Relaxed structures: Au2O3

In Au2O3, every O atom was replaced by S or Se. Each began in the structure of Au2O3, and the atoms and the lattice relaxed within its symmetry.

Au2O3 (Fdd2), relaxed in vdW-DF-C09 (SIESTA):
{"group": "Fdd2", "cell": {"a": 10.647, "b": 12.924, "c": 3.795}, "sites": [["Au", "16b", 0.1171, 0.2035, 0.4974], ["O", "8a", 0, 0, 0.5804], ["O", "16b", 0.0164, 0.3328, 0.616]]}

Au2S3 (Fdd2), relaxed in r2SCAN (VASP):
{"group": "Fdd2", "cell": {"a": 11.596, "b": 14.353, "c": 5.018}, "sites": [["Au", "16b", 0.1164, 0.2049, 0.4988], ["S", "8a", 0, 0, 0.5757], ["S", "16b", 0.0017, 0.3344, 0.6169]]}

Au2S3 (Fdd2), relaxed in vdW-DF-C09 (SIESTA):
{"group": "Fdd2", "cell": {"a": 11.413, "b": 13.959, "c": 5.026}, "sites": [["Au", "16b", 0.117, 0.2034, 0.5015], ["S", "8a", 0, 0, 0.5989], ["S", "16b", 0.0079, 0.1644, 0.1026]]}

Au2Se3 (Fdd2), relaxed in r2SCAN (VASP):
{"group": "Fdd2", "cell": {"a": 11.959, "b": 14.788, "c": 5.377}, "sites": [["Au", "16b", 0.1171, 0.2043, 0.4997], ["Se", "8a", 0, 0, 0.5839], ["Se", "16b", 0.0052, 0.1653, 0.1119]]}

Au2Se3 (Fdd2), relaxed in vdW-DF-C09 (SIESTA) (doubtful: it relaxed to a cell whose proportions differ from the given one's by over 8%):
{"group": "Fdd2", "cell": {"a": 11.797, "b": 14.069, "c": 5.527}, "sites": [["Au", "16b", 0.1192, 0.2016, 0.5026], ["Se", "8a", 0, 0, 0.6048], ["Se", "16b", 0.0197, 0.1655, 0.0985]]}
